Orthorhombic NbMo3O8 from first principles

NbMo3O8 was modelled from NbV3O8 (Cmmm; itself made from VO2 by substitution) by replacing V by Mo.

We optimised the atoms and lattice with plane-wave PBEsol in VASP, keeping the symmetry.

Computing times, on virtual CPUs of a shared server
Method | k-points | One run
PBEsol (VASP) | 7×7×6 | 2.2 min on 6 CPUs
r2SCAN (VASP) | 7×7×6 | 6.1 min on 6 CPUs
One run is the wall time to compute the 12-atom cell from scratch, at fixed geometry with those k-points, plus any analysis of its bands, orbitals and charges, which differs between methods.

A machine-learned potential finds that this structure, once disturbed, distorts and gains at least 7 meV per atom. The density of states is a broadened average over interpolated bands, and can be 20% or more from the value at the Fermi level itself.

Property | PBEsol
Formation energy (eV/atom) | −2.196
Volume per atom (Å³) | 11.07
Density of states within 0.4 eV of E_F (states/eV per atom) | 0.34

It has no band gap in PBEsol, and the states at the Fermi level are mainly Mo d. The machine-learned potential MACE-MPA-0 has no result, as it relaxes the crystal to another structure.

{"space_group": "Cmmm (No. 65)", "abc_angstrom": [6.921, 6.926, 5.543], "angles": [90, 90, 90], "sites": [["O", "4g", 0.2789, 0, 0], ["O", "8n", 0, 0.2154, 0.2457], ["O", "4h", 0.2955, 0, 0.5], ["Mo", "2a", 0, 0, 0], ["Mo", "4l", 0, 0.5, 0.2265], ["Nb", "2d", 0, 0, 0.5]]}